Relaxed structures: Ga3Al3P5As

In Ga3Al3P5As, one P atom in 10 (site 1 of 3) was replaced by Si, S or Sn. All runs used one cell of 24 atoms, in which the atoms and the lattice relaxed.

Ga3Al3P5As (Pmm2), relaxed in LAK (VASP):
{"group": "Pmm2", "cell": {"a": 3.925, "b": 11.769, "c": 5.542}, "sites": [["Al", "1d", 0.5, 0.5, 0.4986], ["Al", "2h", 0.5, 0.1727, 0.496], ["As", "1c", 0.5, 0, 0.7468], ["Ga", "1a", 0, 0, 0.0124], ["Ga", "2g", 0, 0.3353, 0.998], ["P", "1b", 0, 0.5, 0.2528], ["P", "2g", 0, 0.1701, 0.2525], ["P", "2h", 0.5, 0.3358, 0.7481]]}

Si substituting for P (site 1 of 3) in Ga3Al3P5As (Pmm2), 1 in 10, spin-polarized, relaxed in PBE (VASP):
24
Lattice="-3.943 -0.0015 -5.5271 3.943 -0.0015 -5.5271 0 -11.8384 -0.0031" pbc="T T T"
Ga 0 -7.865 -11.028
Ga 0 -0.028 -10.922
Si 0 -9.841 -9.663
P 0 -5.896 -9.674
P 0 -2.049 -9.669
P -1.982 -7.847 -6.916
P 1.982 -7.847 -6.916
P -1.973 -3.977 -6.921
P 1.973 -3.977 -6.921
As -1.985 -0.012 -6.924
As 1.985 -0.012 -6.924
Ga 0 -7.877 -5.561
Ga 0 -11.838 -5.466
Ga 0 -3.965 -5.549
P 0 -9.828 -4.158
P 0 -5.921 -4.152
P 0 -2.013 -4.146
Al -1.92 -9.787 -2.759
Al 1.92 -9.787 -2.759
Al -1.971 -5.915 -2.788
Al 1.971 -5.915 -2.788
Al -1.969 -2.05 -2.792
Al 1.969 -2.05 -2.792
Ga 0 -3.968 -0.024

S substituting for P (site 1 of 3) in Ga3Al3P5As (Pmm2), 1 in 10, relaxed in PBE (VASP):
24
Lattice="-3.92 -0.0012 -5.4907 3.92 -0.0012 -5.4907 0 -11.9416 -0.0025" pbc="T T T"
Ga 0 -0.113 -10.916
S 0 -9.893 -9.591
P 0 -5.94 -9.586
P 0 -2.075 -9.584
As -1.948 -11.939 -6.896
As 1.948 -11.939 -6.896
P -1.952 -7.937 -6.883
P 1.952 -7.937 -6.883
P -1.966 -4.015 -6.871
P 1.966 -4.015 -6.871
Ga 0 -7.934 -5.499
Ga 0 -3.999 -5.51
Ga 0 -0.015 -5.403
P 0 -9.913 -4.136
P 0 -5.97 -4.125
P 0 -2.036 -4.118
Al -1.95 -5.963 -2.752
Al 1.95 -5.963 -2.752
Al -1.951 -2.076 -2.759
Al 1.951 -2.076 -2.759
Al -1.931 -9.878 -2.745
Al 1.931 -9.878 -2.745
Ga 0 -7.819 -0.037
Ga 0 -4.001 -0.002

Sn substituting for P (site 1 of 3) in Ga3Al3P5As (Pmm2), 1 in 10, spin-polarized, relaxed in PBE (VASP):
24
Lattice="-3.9216 -0.0005 -5.6249 3.9216 -0.0005 -5.6249 0 -11.9576 -0.0011" pbc="T T T"
Ga 0 -0.208 -11.176
Sn 0 -9.949 -9.863
P 0 -5.895 -9.851
P 0 -2.146 -9.841
P -1.964 -4.014 -7.057
P 1.964 -4.014 -7.057
P -1.97 -7.857 -7.041
P 1.97 -7.857 -7.041
As -1.973 -0.069 -7.05
As 1.973 -0.069 -7.05
Ga 0 -3.998 -5.662
Ga 0 -7.915 -5.642
Ga 0 -0.026 -5.549
P 0 -9.921 -4.243
P 0 -5.956 -4.231
P 0 -2.045 -4.226
Al -1.972 -5.944 -2.856
Al 1.972 -5.944 -2.856
Al -1.968 -2.096 -2.861
Al 1.968 -2.096 -2.861
Al -1.799 -9.883 -2.646
Al 1.799 -9.883 -2.646
Ga 0 -7.785 -0.03
Ga 0 -4.015 -0.046

Sn substituting for P (site 1 of 3) in Ga3Al3P5As (Pmm2), 1 in 10, spin-polarized, relaxed in LAK (VASP):
24
Lattice="-3.9327 -0.0002 -5.6316 3.9327 -0.0002 -5.6316 0 -11.9754 -0.0004" pbc="T T T"
Ga 0 -0.218 -11.187
Sn 0 -9.961 -9.887
P 0 -5.906 -9.865
P 0 -2.152 -9.847
P -1.971 -7.874 -7.061
P 1.971 -7.874 -7.061
P -1.968 -4.022 -7.073
P 1.968 -4.022 -7.073
As -1.976 -0.071 -7.055
As 1.976 -0.071 -7.055
Ga 0 -3.993 -5.667
Ga 0 -7.917 -5.643
Ga 0 -0.018 -5.55
P 0 -9.931 -4.232
P 0 -5.958 -4.229
P 0 -2.042 -4.22
Al -1.98 -5.956 -2.86
Al 1.98 -5.956 -2.86
Al -1.975 -2.1 -2.861
Al 1.975 -2.1 -2.861
Al -1.8 -9.904 -2.647
Al 1.8 -9.904 -2.647
Ga 0 -7.787 -0.046
Ga 0 -4.021 -0.046
